DyY (Pm-3m)

This crystal was modelled from DyY (P-6m2; itself made from Dy by substitution) by relaxing it anew from the CsCl type structure.

How was it computed?
VASP relaxed the cell in LDA, with PBE PAW potentials (Y_sv, Dy), a 500 eV cutoff, Gaussian smearing of 0.1 eV. A copy was also relaxed with the machine-learned potential PET-OMat-S.

Computing times, on virtual CPUs of a shared server
Method | k-points | One run
LDA (VASP) | 9×9×9 | 86 s on 2 CPUs
PET-OMat-S | n/a | under 1 s on 1 CPU
One run is the wall time to compute the 2-atom cell from scratch, at fixed geometry with those k-points, plus any analysis of its bands, orbitals and charges, which differs between methods.

A machine-learned potential finds that this structure, once disturbed, distorts and gains at least 131 meV per atom. The density of states is a broadened average over interpolated bands, and can be 20% or more from the value at the Fermi level itself. LDA: Without U the 4f levels lie too near the Fermi level. Bulk DyY (CsCl type) was computed with parallel spins. At its relaxed geometry under LDA, the lower of two antiparallel starts ends about 30 meV per magnetic atom lower, so the moment, gap and stability given are not the ground state's.

Where are the atoms?
data_DyY
_symmetry_space_group_name_H-M 'Pm-3m'
_symmetry_Int_Tables_number 221
_cell_length_a 3.88
_cell_length_b 3.88
_cell_length_c 3.88
_cell_angle_alpha 90
_cell_angle_beta 90
_cell_angle_gamma 90
loop_
_atom_site_label
_atom_site_fract_x
_atom_site_fract_y
_atom_site_fract_z
Y1 0 0 0
Dy1 0.5 0.5 0.5

What does the calculation predict?
Method | Formation energy (eV/atom) | Spin moment per atom (μB) | Volume per atom (Å³) | Density of states at E_F (states/eV per atom)
LDA | 0.111 | 2.44 | 29.21 | 6.17
PET-OMat-S | 0.132 | n/a | 32.21 | n/a

It has no band gap in LDA, and the states at the Fermi level are mainly Dy f. Local-orbital PBEsol in the program PySCF has no result, as it failed a test of convergence. All-electron LDA (VWN) in the program FLEUR has no result, as it didn't converge within the allowed steps.

What is known of its stability?
At 0 K, PET-OMat-S finds it unstable against strain. In LDA another structure, of space group P-6m2, lies 110 meV/atom lower.